Relaxed structures: KNO3

In KNO3, every K atom was replaced by Cs or Tl. Each began in the structure of KNO3, and the atoms and the lattice relaxed within its symmetry.

KNO3 (R3m), relaxed in optB86b-vdW (VASP) (doubtful: it relaxed to a cell whose proportions differ from the given one's by over 8%):
{"group": "R3m", "cell": {"a": 5.487, "c": 8.423}, "sites": [["K", "3a", 0, 0, 0.0103], ["N", "3a", 0, 0, 0.4362], ["O", "9b", 0.0659, 0.533, 0.1011]]}

KNO3 (R3m), relaxed in rMS-RPBEl (VASP):
{"group": "R3m", "cell": {"a": 5.658, "c": 10.066}, "sites": [["K", "3a", 0, 0, 0.9946], ["N", "3a", 0, 0, 0.4397], ["O", "9b", 0.0729, 0.5364, 0.1052]]}

KNO3 (R3m), relaxed in HSE12s (VASP):
{"group": "R3m", "cell": {"a": 5.434, "c": 9.261}, "sites": [["K", "3a", 0, 0, 0.9949], ["N", "3a", 0, 0, 0.4397], ["O", "9b", 0.0696, 0.5348, 0.1051]]}

KNO3 (R3m), relaxed in HSE06 (VASP):
{"group": "R3m", "cell": {"a": 5.469, "c": 9.326}, "sites": [["K", "3a", 0, 0, 0.9952], ["N", "3a", 0, 0, 0.4397], ["O", "9b", 0.0694, 0.5347, 0.105]]}

KNO3 (R3m), relaxed in vdW-DF-cx (SIESTA):
{"group": "R3m", "cell": {"a": 5.531, "c": 8.554}, "sites": [["K", "3a", 0, 0, 0.013], ["N", "3a", 0, 0, 0.4357], ["O", "9b", 0.0646, 0.5323, 0.1004]]}

CsNO3 (R3m), relaxed in rMS-RPBEl (VASP):
{"group": "R3m", "cell": {"a": 6.132, "c": 11.519}, "sites": [["Cs", "3a", 0, 0, 0.9893], ["N", "3a", 0, 0, 0.4406], ["O", "9b", 0.0928, 0.5464, 0.1066]]}

CsNO3 (R3m), relaxed in HSE12s (VASP):
{"group": "R3m", "cell": {"a": 5.885, "c": 10.7}, "sites": [["Cs", "3a", 0, 0, 0.9878], ["N", "3a", 0, 0, 0.441], ["O", "9b", 0.0896, 0.5448, 0.107]]}

CsNO3 (R3m), relaxed in HSE06 (VASP):
{"group": "R3m", "cell": {"a": 5.925, "c": 10.726}, "sites": [["Cs", "3a", 0, 0, 0.9883], ["N", "3a", 0, 0, 0.4409], ["O", "9b", 0.0895, 0.5447, 0.1069]]}

TlNO3 (R3m), relaxed in optB86b-vdW (VASP) (doubtful: it relaxed to a cell whose proportions differ from the given one's by over 8%):
{"group": "R3m", "cell": {"a": 5.711, "c": 8.56}, "sites": [["N", "3a", 0, 0, 0.4353], ["O", "9b", 0.0759, 0.538, 0.1001], ["Tl", "3a", 0, 0, 0.0144]]}

TlNO3 (R3m), relaxed in rMS-RPBEl (VASP):
{"group": "R3m", "cell": {"a": 5.747, "c": 10.831}, "sites": [["N", "3a", 0, 0, 0.4371], ["O", "9b", 0.0766, 0.5383, 0.1029], ["Tl", "3a", 0, 0, 0.0041]]}

TlNO3 (R3m), relaxed in r2SCAN (GPAW) (doubtful: it relaxed to a cell whose proportions differ from the given one's by over 8%):
{"group": "R3m", "cell": {"a": 5.675, "c": 8.869}, "sites": [["N", "3a", 0, 0, 0.4362], ["O", "9b", 0.0778, 0.5389, 0.1015], ["Tl", "3a", 0, 0, 0.0091]]}

TlNO3 (R3m), relaxed in HSE12s (VASP):
{"group": "R3m", "cell": {"a": 5.617, "c": 10.013}, "sites": [["N", "3a", 0, 0, 0.4399], ["O", "9b", 0.0779, 0.539, 0.1056], ["Tl", "3a", 0, 0, 0.9932]]}

TlNO3 (R3m), relaxed in HSE06 (VASP):
{"group": "R3m", "cell": {"a": 5.633, "c": 10.061}, "sites": [["N", "3a", 0, 0, 0.4395], ["O", "9b", 0.0767, 0.5383, 0.1052], ["Tl", "3a", 0, 0, 0.9949]]}

TlNO3 (R3m), relaxed in vdW-DF-cx (SIESTA) (doubtful: it relaxed to a cell whose proportions differ from the given one's by over 8%):
{"group": "R3m", "cell": {"a": 5.705, "c": 8.748}, "sites": [["N", "3a", 0, 0, 0.4344], ["O", "9b", 0.0722, 0.5361, 0.0992], ["Tl", "3a", 0, 0, 0.018]]}

TlNO3 (R3m), held on the lattice of KNO3, relaxed in PBEsol (Quantum ESPRESSO):
{"group": "R3m", "cell": {"a": 5.409, "c": 9.008}, "sites": [["N", "3a", 0, 0, 0.4374], ["O", "9b", 0.0643, 0.5322, 0.1026], ["Tl", "3a", 0, 0, 0.0046]]}

TlNO3 (R3m), held on the lattice of KNO3, relaxed in optB86b-vdW (VASP) (doubtful: it relaxed to a cell whose proportions differ from the given one's by over 8%):
{"group": "R3m", "cell": {"a": 5.487, "c": 8.426}, "sites": [["N", "3a", 0, 0, 0.435], ["O", "9b", 0.0658, 0.5329, 0.0998], ["Tl", "3a", 0, 0, 0.0155]]}

TlNO3 (R3m), held on the lattice of KNO3, relaxed in rMS-RPBEl (VASP):
{"group": "R3m", "cell": {"a": 5.658, "c": 10.06}, "sites": [["N", "3a", 0, 0, 0.4379], ["O", "9b", 0.0729, 0.5364, 0.1034], ["Tl", "3a", 0, 0, 0.0017]]}

TlNO3 (R3m), held on the lattice of KNO3, relaxed in HSE12s (VASP):
{"group": "R3m", "cell": {"a": 5.434, "c": 9.261}, "sites": [["N", "3a", 0, 0, 0.4384], ["O", "9b", 0.0696, 0.5348, 0.1039], ["Tl", "3a", 0, 0, 0.9998]]}

TlNO3 (R3m), held on the lattice of KNO3, relaxed in HSE06 (VASP):
{"group": "R3m", "cell": {"a": 5.469, "c": 9.323}, "sites": [["N", "3a", 0, 0, 0.4383], ["O", "9b", 0.0694, 0.5347, 0.1037], ["Tl", "3a", 0, 0, 0.0006]]}

TlNO3 (R3m), held on the lattice of KNO3, relaxed in vdW-DF-cx (SIESTA):
{"group": "R3m", "cell": {"a": 5.532, "c": 8.551}, "sites": [["N", "3a", 0, 0, 0.4345], ["O", "9b", 0.0644, 0.5322, 0.0992], ["Tl", "3a", 0, 0, 0.0179]]}
